Monoclinic Sc2Bi2Sb2S9 from first principles

Sc2Bi2Sb2S9 was built from Sc2Bi2Sb2Te9 (Cm; itself made from Bi2Te3 by substitution) by replacing Te by S.

The geometry is from r2SCAN+D3(BJ) (VASP, 450 eV cutoff) under symmetry constraints. Single-point runs followed with the hybrid HSE06+D3(BJ) (VASP).

Computing times, on virtual CPUs of a shared Intel Xeon server
Method | k-points | One run
r2SCAN+D3(BJ) (VASP) | 7×7×7 | 3.9 min on 16 CPUs
r2SCAN+rVV10 (VASP) | 7×7×7 | 5.2 min on 16 CPUs
TASK (VASP) | 7×7×7 | 19 min on 12 CPUs
HSE06+D3(BJ) (VASP) | 4×4×4 | 1.8 h on 16 CPUs
One run is the wall time to compute the 15-atom cell from scratch, at fixed geometry with those k-points, plus any analysis of its bands, orbitals and charges, which differs between methods.

Spin-orbit coupling is left out of the properties listed below, though the crystal holds Bi and Sb. The formation energy's elemental references include the S8 molecule.

Property | r2SCAN+D3(BJ) | HSE06+D3(BJ)
Band gap (eV) | 1.23 | 1.63
Formation energy (eV/atom) | −0.999 | n/a
Volume per atom (Å³) | 23.98 | n/a
Harmonic-mean hole mass (m_e) | 0.52 | n/a

In r2SCAN+D3(BJ) the gap is indirect; the valence edge is mainly S p; the conduction edge is mainly Sc d. The machine-learned potential PET-OMAD-S+D3(BJ) disagrees on the volume per atom, giving 22.06 Å³.

At 0 K, the machine-learned potential PET-OMAD-S+D3(BJ) finds no imaginary vibration in a supercell of 60 atoms.

The crystal is monoclinic (Cm). Its primitive cell in POSCAR format:
Sc2Bi2Sb2S9
1.0
0 -3.821 0
-9.3785 1.9105 0.0304
-1.1382 1.9105 -10.0338
Sc Sb S Bi
2 2 9 2
Direct
0.1863 0.1756 0.1969
0.8134 0.8224 0.8044
0.4599 0.7902 0.1296
0.8649 0.2032 0.5266
0.947 0.6407 0.2532
0 0.9997 0.0003
0.7083 0.3276 0.089
0.6362 0.6613 0.6111
0.6696 0.0188 0.3204
0.3667 0.3361 0.3973
0.2965 0.6719 0.921
0.3317 0.9804 0.683
0.0438 0.3618 0.7259
0.1384 0.8037 0.4732
0.5373 0.2066 0.868